Sn7Ge3PbSi (P3m1)

Sn7Ge3PbSi was modelled from Sn7Ge3Si2 (P3m1; itself made from Sn by substitution) by replacing 50% of the Si by Pb in an ordered pattern.

How was it computed?
Structure relaxed by r2SCAN in our DFT code. Relaxed separately: PBEsol (our DFT code) and the machine-learned potential PET-MAD-S 1.6.

Computing times, on virtual CPUs of a shared AMD EPYC server
Method | k-points | One run
r2SCAN (our DFT code) | 9×9×2 | 2.3 min on 1 CPU
PBEsol (our DFT code) | 9×9×2 | 78 s on 1 CPU
LAK (VASP) | 9×9×2 | not given
HSE06 (our DFT code) | 9×9×2 | 2.2 min on 12 CPUs
HSE12 (our DFT code) | 9×9×2 | 3.7 min on 12 CPUs
PET-MAD-S 1.6 | n/a | under 1 s on 1 CPU
One run is the wall time to compute the 12-atom cell from scratch, at fixed geometry with those k-points, plus any analysis of its bands, orbitals and charges, which differs between methods.

The density of states is a broadened average over interpolated bands, and can be 20% or more from the value at the Fermi level itself.

What does the calculation predict?
Property | Method and value
Formation energy (eV/atom) | r2SCAN gives 0.100, PBEsol gives 0.104, PET-MAD-S 1.6 gives 0.098
Volume per atom (Å³) | r2SCAN gives 31.19, PBEsol gives 30.89, PET-MAD-S 1.6 gives 31.40
Bulk modulus (GPa) | PBEsol gives 47, PET-MAD-S 1.6 gives 46
Density of states within 0.4 eV of E_F (states/eV per atom) | r2SCAN gives 0.07, PBEsol gives 0.11

It has no band gap in r2SCAN. It has none in HSE06 or HSE12 either. The tight-binding model GFN1-xTB has no result, as it failed a test of convergence.

What is known of its stability?
At 0 K, r2SCAN finds no imaginary vibration at the zone centre. In r2SCAN it is unstable against its elements.

Where are the atoms?
data_Sn7Ge3PbSi
_symmetry_space_group_name_H-M 'P3m1'
_symmetry_Int_Tables_number 156
_cell_length_a 4.45
_cell_length_b 4.45
_cell_length_c 21.827
_cell_angle_alpha 90
_cell_angle_beta 90
_cell_angle_gamma 120
loop_
_atom_site_label
_atom_site_fract_x
_atom_site_fract_y
_atom_site_fract_z
Pb1 0.6667 0.3333 0.4526
Si1 0.6667 0.3333 0.5761
Ge1 0 0 0.1374
Ge2 0 0 0.2506
Ge3 0.3333 0.6667 0.4105
Sn1 0.6667 0.3333 0.099
Sn2 0.3333 0.6667 0.2889
Sn3 0 0 0.6121
Sn4 0 0 0.7425
Sn5 0.3333 0.6667 0.791
Sn6 0.3333 0.6667 0.9203
Sn7 0.6667 0.3333 0.9689